Relaxed structures: MnBSi

In MnBSi, every Si atom was replaced by Ge, Sn or Pb. Each began in the structure of MnBSi, and the atoms and the lattice relaxed within its symmetry.

MnBSi (P21/m), relaxed in r2SCAN:
{"group": "P2_1/m", "cell": {"a": 4.022, "b": 2.873, "c": 5.172, "beta": 100.84}, "sites": [["B", "2e", 0.3661, 0.25, 0.9571], ["Mn", "2e", 0.1698, 0.75, 0.1829], ["Si", "2e", 0.2623, 0.25, 0.5483]]}

MnBSi (P21/m), relaxed in HSE06:
{"group": "P2_1/m", "cell": {"a": 4.023, "b": 2.897, "c": 5.064, "beta": 100.63}, "sites": [["B", "2e", 0.3648, 0.25, 0.96], ["Mn", "2e", 0.1661, 0.75, 0.1801], ["Si", "2e", 0.2654, 0.25, 0.546]]}

MnBSi (P21/m), relaxed in HISS:
{"group": "P2_1/m", "cell": {"a": 4.012, "b": 2.902, "c": 5.014, "beta": 100.44}, "sites": [["B", "2e", 0.3643, 0.25, 0.9598], ["Mn", "2e", 0.1641, 0.75, 0.1794], ["Si", "2e", 0.267, 0.25, 0.5447]]}

MnBGe (P21/m), relaxed in PBEsol:
{"group": "P2_1/m", "cell": {"a": 4.189, "b": 2.917, "c": 5.251, "beta": 100.64}, "sites": [["B", "2e", 0.3715, 0.25, 0.9656], ["Ge", "2e", 0.2633, 0.25, 0.5531], ["Mn", "2e", 0.169, 0.75, 0.1739]]}

MnBGe (P21/m), relaxed in HSE06:
{"group": "P2_1/m", "cell": {"a": 4.198, "b": 2.97, "c": 5.136, "beta": 99.79}, "sites": [["B", "2e", 0.3706, 0.25, 0.9656], ["Ge", "2e", 0.2665, 0.25, 0.5474], ["Mn", "2e", 0.1637, 0.75, 0.1707]]}

MnBGe (P21/m), relaxed in HISS:
{"group": "P2_1/m", "cell": {"a": 4.191, "b": 2.965, "c": 5.105, "beta": 99.32}, "sites": [["B", "2e", 0.3702, 0.25, 0.9646], ["Ge", "2e", 0.2693, 0.25, 0.5457], ["Mn", "2e", 0.1608, 0.75, 0.1706]]}

MnBSn (P21/m), unstable to distortion according to a learned potential, relaxed in PBEsol:
{"group": "P2_1/m", "cell": {"a": 4.558, "b": 3.048, "c": 5.562, "beta": 98.47}, "sites": [["B", "2e", 0.3937, 0.25, 0.991], ["Mn", "2e", 0.1771, 0.75, 0.1566], ["Sn", "2e", 0.2625, 0.25, 0.5692]]}

MnBSn (P21/m), unstable to distortion according to a learned potential, relaxed in HSE06:
{"group": "P2_1/m", "cell": {"a": 4.572, "b": 3.111, "c": 5.439, "beta": 97.72}, "sites": [["B", "2e", 0.3907, 0.25, 0.989], ["Mn", "2e", 0.1745, 0.75, 0.1557], ["Sn", "2e", 0.2634, 0.25, 0.5603]]}

MnBSn (P21/m), unstable to distortion according to a learned potential, relaxed in HISS:
{"group": "P2_1/m", "cell": {"a": 4.566, "b": 3.105, "c": 5.446, "beta": 98.0}, "sites": [["B", "2e", 0.387, 0.25, 0.9855], ["Mn", "2e", 0.1698, 0.75, 0.1556], ["Sn", "2e", 0.2656, 0.25, 0.5573]]}

MnBPb (P21/m), spin-polarized, relaxed in PBEsol:
{"group": "P2_1/m", "cell": {"a": 5.362, "b": 3.013, "c": 5.874, "beta": 102.82}, "sites": [["B", "2e", 0.0184, 0.75, 0.5621], ["Mn", "2e", 0.0505, 0.25, 0.8096], ["Pb", "2e", 0.4307, 0.25, 0.2322]]}

MnBPb (P21/m), spin-polarized, relaxed in HSE06:
{"group": "P2_1/m", "cell": {"a": 5.664, "b": 3.108, "c": 6.327, "beta": 94.35}, "sites": [["B", "2e", 0.011, 0.75, 0.5418], ["Mn", "2e", 0.0955, 0.25, 0.8101], ["Pb", "2e", 0.4089, 0.25, 0.2368]]}

MnBGe (P21/m), held on the lattice of MnBSi, relaxed in r2SCAN:
{"group": "P2_1/m", "cell": {"a": 4.022, "b": 2.873, "c": 5.172, "beta": 100.83}, "sites": [["B", "2e", 0.3691, 0.25, 0.9642], ["Ge", "2e", 0.2639, 0.25, 0.5525], ["Mn", "2e", 0.1673, 0.75, 0.1752]]}

MnBGe (P21/m), held on the lattice of MnBSi, relaxed in PBEsol:
{"group": "P2_1/m", "cell": {"a": 4.026, "b": 2.845, "c": 5.179, "beta": 100.97}, "sites": [["B", "2e", 0.3691, 0.25, 0.9654], ["Ge", "2e", 0.2639, 0.25, 0.5548], ["Mn", "2e", 0.1674, 0.75, 0.1754]]}

MnBGe (P21/m), held on the lattice of MnBSi, relaxed in HSE06:
{"group": "P2_1/m", "cell": {"a": 4.023, "b": 2.896, "c": 5.065, "beta": 100.64}, "sites": [["B", "2e", 0.3684, 0.25, 0.9666], ["Ge", "2e", 0.2662, 0.25, 0.5496], ["Mn", "2e", 0.1636, 0.75, 0.1726]]}

MnBGe (P21/m), held on the lattice of MnBSi, relaxed in HISS:
{"group": "P2_1/m", "cell": {"a": 4.012, "b": 2.902, "c": 5.014, "beta": 100.44}, "sites": [["B", "2e", 0.3683, 0.25, 0.9659], ["Ge", "2e", 0.2678, 0.25, 0.5476], ["Mn", "2e", 0.1613, 0.75, 0.172]]}
